Relaxed structures from a DFT study of P on In's site in ZnInGaO4 (R3m); ordered model

They can include metastable forms, forms that only their symmetry keeps from distorting, and reference structures, such as a clean host or a free molecule. Many lattices were held, and may come from another functional.

A supercell with the defect (9 Ga, 8 In, 36 O, 1 P and 9 Zn atoms, charge +2), relaxed in r2SCAN:
63
Lattice="-4.9757 -8.6182 0 -9.9514 0 0 3.3171 -3.8303 -8.603" pbc="T T T"
Zn -6.62 -9.565 -8.594
Zn -1.716 -6.734 -8.6
O -1.691 -10.474 -8.133
O -0.009 -7.659 -8.05
O -4.943 -4.843 -8.132
O 1.63 -4.802 -8.084
O -8.301 -10.536 -8.04
O -4.938 -10.513 -8.029
O -3.349 -7.676 -7.959
O -6.599 -7.635 -8.029
O -1.664 -4.793 -8.05
O -6.618 -3.82 -6.311
Ga -11.614 -10.567 -6.164
Ga -5.007 -4.774 -6.162
Ga -8.31 -10.543 -6.058
Ga -9.961 -7.654 -6.075
O -1.66 -6.704 -6.085
Ga -8.251 -4.763 -6.126
Ga -1.658 -4.799 -6.075
Ga -4.954 -10.539 -6.049
O -9.998 -9.601 -6.002
O -6.635 -9.576 -6.041
Ga -3.315 -7.659 -6.025
Ga -6.628 -7.638 -6.049
O -8.293 -6.661 -6
O -3.363 -3.858 -6.002
O 0.036 -3.851 -5.999
O -3.267 -9.608 -5.937
O -4.979 -6.644 -5.937
O -9.953 -7.66 -4.117
O -3.315 -7.659 -4.091
O -6.643 -7.637 -4.059
O -1.66 -4.789 -4.117
O -3.346 -1.931 -4.068
O 0.016 -1.933 -4.059
O -7.947 -4.587 -4.047
O -5.339 -4.569 -4.019
O -6.628 -2.339 -4.018
In -13.244 -9.613 -3.086
In -9.977 -9.61 -3.081
In -11.604 -6.699 -3.058
In -8.286 -6.664 -3.088
In -4.996 -6.662 -3.087
In -9.915 -3.843 -3.088
P -6.624 -3.824 -3.053
In -3.36 -3.834 -3.081
In -6.637 -9.577 -2.989
O -6.646 -5.327 -2.097
O -7.939 -3.09 -2.097
O -5.333 -3.079 -2.063
O -11.605 -8.669 -2.044
O -8.323 -8.599 -1.994
O -4.951 -8.603 -2.002
O -9.904 -5.717 -2.011
O -3.359 -5.715 -2.044
O -1.658 -2.907 -1.994
Zn -11.6 -8.622 -0.052
Zn -6.648 -5.674 -0.078
Zn -3.318 -5.731 -0.052
Zn -8.241 -2.917 -0.079
Zn -8.3 -8.607 -0.024
Zn -4.979 -8.618 -0.033
Zn -1.654 -2.881 -0.025

A supercell with the defect (25 Ga, 24 In, 100 O, 1 P and 25 Zn atoms, charge +2), relaxed in r2SCAN:
175
Lattice="-8.2929 -4.7879 8.603 0 9.5758 8.603 -8.2929 4.7879 -8.603" pbc="T T T"
O -8.294 4.788 -6.273
Ga -9.91 3.855 -6.147
Ga -6.678 3.855 -6.147
Ga -8.294 6.653 -6.147
O -9.589 4.04 -4.014
O -6.999 4.04 -4.014
O -8.294 6.283 -4.014
In -13.263 1.918 -3.084
In -3.324 1.918 -3.084
In -9.929 1.968 -3.068
In -6.658 1.968 -3.068
In -11.554 4.781 -3.068
In -5.034 4.781 -3.068
In -9.918 7.614 -3.068
In -6.67 7.614 -3.068
In -8.294 10.526 -3.084
P -8.294 4.787 -3.033
O -8.294 3.295 -2.073
O -9.586 5.533 -2.073
O -7.001 5.533 -2.073
O -11.557 2.904 -2.019
O -5.031 2.904 -2.019
O -8.294 8.555 -2.019
Zn -9.956 0.014 0.005
Zn -6.632 0.014 0.005
Zn -11.615 2.87 -0.01
Zn -8.294 2.933 -0.013
Zn -4.972 2.87 -0.01
Zn -13.258 5.735 0.005
Zn -9.9 5.715 -0.013
Zn -6.688 5.714 -0.013
Zn -3.329 5.735 0.005
Zn -11.596 8.613 0.005
Zn -8.294 8.622 -0.01
Zn -4.991 8.613 0.005
O -9.932 1.95 0.537
O -6.655 1.95 0.537
O -11.57 4.787 0.537
O -5.018 4.787 0.537
O -9.931 7.625 0.537
O -6.656 7.625 0.537
O -13.284 1.906 0.576
O -3.303 1.906 0.576
O -8.294 4.787 0.625
O -8.294 10.55 0.576
Ga -11.629 -0.954 2.527
Ga -4.958 -0.954 2.527
Ga -8.294 -0.947 2.525
O -9.969 0.011 2.504
O -6.618 0.011 2.504
Ga -13.298 1.898 2.545
Ga -9.956 1.921 2.538
Ga -6.631 1.921 2.538
Ga -3.29 1.899 2.545
O -11.64 2.856 2.52
O -8.294 2.866 2.549
O -4.948 2.856 2.52
Ga -14.934 4.77 2.527
Ga -11.607 4.781 2.538
Ga -4.98 4.781 2.538
Ga -1.653 4.77 2.527
O -13.268 5.725 2.504
O -9.958 5.748 2.549
O -6.63 5.748 2.549
O -3.319 5.725 2.504
Ga -13.26 7.655 2.525
Ga -9.945 7.66 2.538
Ga -6.642 7.661 2.538
Ga -3.327 7.655 2.525
O -11.593 8.627 2.504
O -4.994 8.627 2.504
O -8.294 8.651 2.52
Ga -11.598 10.547 2.527
Ga -4.989 10.547 2.527
Ga -8.294 10.565 2.545
O -13.336 -0.025 2.616
O -3.252 -0.024 2.616
O -14.982 2.827 2.616
O -1.605 2.827 2.616
Ga -8.294 4.788 2.584
O -9.94 11.56 2.616
O -6.648 11.56 2.616
O -11.651 -0.947 4.48
O -8.294 -0.941 4.474
O -4.937 -0.947 4.48
O -13.312 1.89 4.53
O -9.973 1.916 4.501
O -6.615 1.916 4.501
O -3.275 1.89 4.53
O -14.938 4.747 4.48
O -1.649 4.748 4.48
O -11.62 4.769 4.501
O -8.294 4.787 4.52
O -4.967 4.769 4.501
O -13.255 7.651 4.474
O -9.941 7.677 4.501
O -6.646 7.677 4.501
O -3.333 7.652 4.474
O -11.582 10.562 4.48
O -8.294 10.583 4.53
O -5.006 10.562 4.48
In -8.294 -2.869 5.518
In -14.924 8.615 5.518
In -1.663 8.616 5.518
In -9.968 0.005 5.554
In -6.619 0.005 5.554
In -11.62 2.867 5.596
In -8.294 2.867 5.578
In -4.968 2.867 5.596
In -13.272 5.728 5.554
In -9.957 5.748 5.579
In -6.63 5.748 5.579
In -3.315 5.728 5.554
In -11.598 8.629 5.554
In -8.294 8.628 5.596
In -4.989 8.629 5.554
O -9.969 -1.918 6.586
O -6.618 -1.918 6.586
O -11.676 0.934 6.628
O -8.294 0.941 6.628
O -4.912 0.934 6.628
O -13.322 3.785 6.628
O -9.961 3.825 6.636
O -6.627 3.825 6.636
O -3.265 3.785 6.628
O -14.938 6.689 6.586
O -11.625 6.711 6.628
O -8.294 6.712 6.636
O -4.962 6.711 6.628
O -1.649 6.689 6.586
O -13.263 9.591 6.586
O -9.94 9.643 6.628
O -6.647 9.643 6.628
O -3.325 9.591 6.586
Zn -9.957 -1.921 8.542
Zn -6.631 -1.921 8.542
Zn -14.935 6.701 8.542
Zn -1.652 6.701 8.542
Zn -13.272 9.582 8.542
Zn -3.316 9.582 8.542
Zn -8.294 0.938 8.603
Zn -9.956 3.828 8.608
Zn -6.631 3.828 8.608
Zn -11.627 6.712 8.603
Zn -8.294 6.707 8.608
Zn -4.96 6.712 8.603
O -8.294 -2.854 9.105
O -14.911 8.608 9.106
O -1.676 8.608 9.106
O -9.964 -0.038 9.171
O -6.624 -0.038 9.171
O -11.625 2.864 9.16
O -8.294 2.857 9.154
O -4.962 2.864 9.16
O -13.307 5.754 9.171
O -9.965 5.753 9.154
O -6.622 5.753 9.154
O -3.28 5.754 9.171
O -11.638 8.646 9.171
O -8.294 8.635 9.16
O -4.95 8.646 9.171
O -8.294 0.944 11.108
Ga -8.294 2.869 11.115
O -9.958 3.826 11.103
O -6.629 3.826 11.103
Ga -9.955 5.747 11.115
Ga -6.632 5.747 11.115
O -11.622 6.709 11.108
O -8.294 6.71 11.103
O -4.965 6.709 11.108
O -8.294 2.865 13.063
O -9.958 5.749 13.063
O -6.629 5.749 13.063
O -8.294 4.787 15.18
Zn -8.294 4.788 17.138

A supercell with the defect (9 Ga, 8 In, 36 O, 1 P and 9 Zn atoms, charge +2), relaxed in HSE06:
63
Lattice="-4.9688 -8.6062 0 -9.9376 0 0 3.3125 -3.825 -8.6122" pbc="T T T"
Zn -1.716 -6.727 -8.611
O -1.689 -10.466 -8.138
O -4.941 -4.834 -8.137
O 1.632 -4.794 -8.086
O -8.291 -10.523 -8.04
O -4.937 -10.501 -8.029
O -3.344 -7.667 -7.951
O -0.01 -7.651 -8.048
O -6.594 -7.63 -8.029
O -1.663 -4.788 -8.048
O -6.609 -3.816 -6.298
Ga -11.599 -10.555 -6.177
Ga -5.003 -4.768 -6.176
Ga -8.302 -10.531 -6.062
Ga -4.948 -10.528 -6.053
Ga -9.949 -7.645 -6.077
Ga -6.622 -7.629 -6.053
O -1.657 -6.695 -6.079
Ga -8.238 -4.757 -6.133
Ga -1.657 -4.794 -6.077
O -9.989 -9.593 -6.006
O -6.628 -9.565 -6.033
Ga -3.31 -7.649 -6.025
O -8.282 -6.65 -6.001
O -3.364 -3.855 -6.005
O 0.039 -3.849 -6.001
O -3.262 -9.602 -5.946
O -4.977 -6.632 -5.945
O -9.937 -7.654 -4.121
O -3.315 -7.652 -4.098
O -6.635 -7.622 -4.059
O -1.659 -4.78 -4.121
O -3.347 -1.933 -4.066
O 0.019 -1.935 -4.059
O -7.93 -4.578 -4.035
O -5.337 -4.563 -4.006
O -6.621 -2.342 -4.005
In -13.225 -9.603 -3.094
In -9.966 -9.6 -3.089
In -11.589 -6.691 -3.078
In -8.275 -6.656 -3.095
In -4.991 -6.652 -3.095
In -9.902 -3.839 -3.095
P -6.619 -3.821 -3.051
In -3.359 -3.831 -3.089
In -6.63 -9.565 -3.002
O -11.59 -8.655 -2.062
O -3.354 -5.71 -2.063
O -6.639 -5.319 -2.1
O -7.927 -3.09 -2.1
O -5.331 -3.078 -2.067
O -8.311 -8.591 -2.008
O -4.946 -8.593 -2.021
O -9.892 -5.711 -2.031
O -1.658 -2.902 -2.008
Zn -11.585 -8.612 -0.06
Zn -6.642 -5.667 -0.075
Zn -3.314 -5.725 -0.061
Zn -8.23 -2.917 -0.076
Zn -8.289 -8.598 -0.031
Zn -4.973 -8.608 -0.046
Zn -9.926 -5.73 0
Zn -1.654 -2.877 -0.031

A supercell with the defect (9 Ga, 8 In, 36 O, 1 P and 9 Zn atoms, charge +2), relaxed in PBEsol:
63
Lattice="-4.9748 -8.6167 0 -9.9497 0 0 3.3166 -3.8296 -8.5971" pbc="T T T"
Zn -6.621 -9.565 -8.587
Zn -1.718 -6.734 -8.595
O -1.693 -10.475 -8.13
O -4.945 -4.843 -8.129
O 1.629 -4.802 -8.082
O -8.303 -10.537 -8.038
O -4.939 -10.515 -8.027
O -3.35 -7.677 -7.953
O -0.01 -7.659 -8.048
O -6.601 -7.635 -8.027
O -1.664 -4.793 -8.047
O -6.618 -3.822 -6.31
Ga -11.614 -10.566 -6.159
Ga -5.007 -4.776 -6.158
Ga -8.311 -10.544 -6.056
Ga -9.961 -7.655 -6.072
O -1.661 -6.705 -6.085
Ga -8.251 -4.765 -6.123
Ga -1.659 -4.801 -6.072
Ga -4.954 -10.54 -6.048
O -9.999 -9.602 -5.995
O -6.636 -9.577 -6.043
Ga -3.314 -7.659 -6.019
Ga -6.629 -7.638 -6.048
O -8.293 -6.662 -5.993
O -3.365 -3.86 -5.995
O 0.035 -3.853 -5.992
O -3.268 -9.609 -5.929
O -4.98 -6.644 -5.928
O -9.953 -7.661 -4.113
O -3.315 -7.659 -4.087
O -6.644 -7.64 -4.055
O -1.661 -4.79 -4.113
O -3.344 -1.931 -4.063
O 0.012 -1.934 -4.055
O -7.948 -4.589 -4.042
O -5.335 -4.572 -4.015
O -6.628 -2.336 -4.015
In -13.242 -9.613 -3.085
In -9.977 -9.61 -3.079
In -11.603 -6.699 -3.055
In -8.287 -6.665 -3.085
In -4.996 -6.662 -3.086
In -9.915 -3.844 -3.085
In -3.361 -3.835 -3.079
In -6.637 -9.577 -2.984
P -6.626 -3.826 -3.046
O -6.646 -5.333 -2.089
O -7.944 -3.088 -2.089
O -5.329 -3.077 -2.054
O -11.605 -8.667 -2.041
O -8.324 -8.6 -1.993
O -4.949 -8.602 -2.002
O -9.905 -5.719 -2.007
O -3.359 -5.717 -2.041
O -1.66 -2.909 -1.993
Zn -11.601 -8.623 -0.052
Zn -6.649 -5.676 -0.075
Zn -3.32 -5.732 -0.052
Zn -8.242 -2.917 -0.076
Zn -8.3 -8.608 -0.027
Zn -4.979 -8.617 -0.035
Zn -1.656 -2.881 -0.027
